Relaxed structures: NbFe2In

Films of NbFe2In with (110) faces were cut to different thicknesses. Each has the bulk's composition, and bare surfaces. The in-plane lattice was held at the bulk's, and all atoms relaxed.

The (110) surface of NbFe2In (Fm-3m), 4.3 Å film, spin-polarized, relaxed in r2SCAN:
8
Lattice="4.3049 0 0 0 6.0881 0 0 0 15.1401" pbc="T T F"
In 2.152 0 5.96
Nb 2.152 3.044 6.41
Fe 0 1.579 6.739
Fe 0 4.509 6.739
Fe 2.152 1.465 8.401
Fe 2.152 4.623 8.401
Nb 0 0 8.73
In 0 3.044 9.18

The (110) surface of NbFe2In (Fm-3m), 4.3 Å film, spin-polarized, relaxed in PBEsol:
8
Lattice="4.2802 0 0 0 6.0532 0 0 0 15.1401" pbc="T T F"
In 2.14 0 6.063
Nb 2.14 3.027 6.574
Fe 0 1.426 6.755
Fe 0 4.627 6.755
Fe 2.14 1.601 8.385
Fe 2.14 4.453 8.385
Nb 0 0 8.566
In 0 3.027 9.077

The (110) surface of NbFe2In (Fm-3m), 6.4 Å film, spin-polarized, relaxed in r2SCAN:
12
Lattice="4.3049 0 0 0 6.0881 0 0 0 17.2802" pbc="T T F"
In 2.152 0 6.146
Fe 0 1.634 6.337
Fe 0 4.454 6.337
Nb 2.152 3.044 6.551
Nb 0 0 8.64
Fe 2.152 1.432 8.64
In 0 3.044 8.64
Fe 2.152 4.656 8.64
Nb 2.152 3.044 10.73
Fe 0 1.634 10.944
Fe 0 4.454 10.944
In 2.152 0 11.134

The (110) surface of NbFe2In (Fm-3m), 6.4 Å film, spin-polarized, relaxed in PBEsol:
12
Lattice="4.2802 0 0 0 6.0532 0 0 0 17.2802" pbc="T T F"
In 2.14 0 6.192
Fe 0 1.542 6.56
Nb 2.14 3.027 6.601
Fe 0 4.511 6.56
Nb 0 0 8.64
Fe 2.14 1.474 8.64
In 0 3.027 8.64
Fe 2.14 4.579 8.64
Fe 0 1.542 10.72
Nb 2.14 3.027 10.68
Fe 0 4.511 10.72
In 2.14 0 11.089

The (110) surface of NbFe2In (Fm-3m), 8.6 Å film, spin-polarized, relaxed in r2SCAN:
16
Lattice="4.3049 0 0 0 6.0881 0 0 0 19.4204" pbc="T T F"
In 2.152 0 5.966
Nb 2.152 3.044 6.305
Fe 0 1.619 6.484
Fe 0 4.469 6.484
Fe 2.152 1.513 8.337
Fe 2.152 4.575 8.337
Nb 0 0 8.59
In 0 3.044 8.797
In 2.152 0 10.623
Nb 2.152 3.044 10.831
Fe 0 1.531 11.084
Fe 0 4.557 11.084
Fe 2.152 1.425 12.937
Fe 2.152 4.663 12.937
Nb 0 0 13.115
In 0 3.044 13.454

The (110) surface of NbFe2In (Fm-3m), 8.6 Å film, spin-polarized, relaxed in PBEsol:
16
Lattice="4.2802 0 0 0 6.0532 0 0 0 19.4204" pbc="T T F"
In 2.14 0 6.149
Nb 2.14 3.027 6.538
Fe 0 1.575 6.613
Fe 0 4.478 6.613
Fe 2.14 1.515 8.501
Fe 2.14 4.538 8.501
Nb 0 0 8.593
In 0 3.027 8.771
In 2.14 0 10.65
Nb 2.14 3.027 10.827
Fe 0 1.512 10.919
Fe 0 4.541 10.919
Fe 2.14 1.452 12.807
Fe 2.14 4.601 12.807
Nb 0 0 12.882
In 0 3.027 13.271
